LaYMn2CSi2 (Cm)

This crystal was built from Y2Fe2CSi2 (C2/m) by replacing 50% of the Y by La in an ordered pattern, then replacing Fe by Mn.

How was it computed?
Our DFT code relaxed the cell in r2SCAN, with our DFT code's soft PAW datasets, plane waves to 500 eV, Gaussian smearing of 0.1 eV. A copy was also relaxed with the hybrid HSE06 (our DFT code) and PBEsol (our DFT code).

Computing times, on virtual CPUs of a shared AMD EPYC server
Method | k-points | One run
r2SCAN (our DFT code) | 10×10×7 | 2.9 min on 1 CPU
r2SCAN (VASP) | 10×10×7 | not given
PBEsol (our DFT code) | 10×10×7 | 1.9 min on 1 CPU
r2SCAN (our DFT code, second run) | 10×10×7 | 1.8 min on 1 CPU
HSE12 (our DFT code) | 8×8×6 | 2.2 min on 6 CPUs
HSE06 (our DFT code) | 8×8×6 | 2 min on 6 CPUs
RPA@r2SCAN (VASP) | n/a | not given
One run is the wall time to compute the 7-atom cell from scratch, at fixed geometry with those k-points, plus any analysis of its bands, orbitals and charges, which differs between methods. The RPA's time for a cell covers about twenty starts of its program, on the primitive cell and several k-meshes, which count as one run.

The properties listed below are for a state with no moment on Mn. The formation energy's elemental references include diamond-cubic C and antiferromagnetic fcc Mn. HSE06 tends to make a metal's bands too wide and its moments too large, so a GGA is often nearer to measurement. The density of states is a broadened average over interpolated bands, and can be 20% or more from the value at the Fermi level itself.

Where are the atoms?
The crystal is monoclinic (Cm). Its primitive cell in extended XYZ format, in Å:
7
Lattice="-1.9981 -3.4919 4.2168 1.9981 -3.4919 4.2168 0 7.0643 0.0032" pbc="T T T"
C 0 0.065 0.034
Si 0 3.999 1.5
Si 0 -3.943 6.943
Mn 0 -0.739 1.658
Mn 0 0.831 6.8
La 0 1.869 3.707
Y 0 -1.84 4.668

What is known of its stability?
At 0 K, the machine-learned potential PET-OMat-S finds no imaginary vibration at the zone centre. The RPA's numerical error is about 5 meV per atom in a crystal with a clear gap and 15 in one without, or at times three times that, so it doesn't resolve smaller differences. Its formation energies count from magnetic elements whose own energies can be 0.1 to 0.2 eV per atom off. In RPA@r2SCAN (VASP), at the r2SCAN geometry, this crystal's formation energy from the elements is −0.569 eV/atom.

What does the calculation predict?
Method | Formation energy (eV/atom) | Volume per atom (Å³) | Density of states at E_F (states/eV per atom)
r2SCAN | −0.512 | 17.01 | 0.71
HSE06 | −0.086 | 16.82 | 0.28
PBEsol | −0.614 | 16.34 | 0.83

It has no band gap in r2SCAN, and the states at the Fermi level are mainly Mn d. It has none in HSE12 or HSE06 either.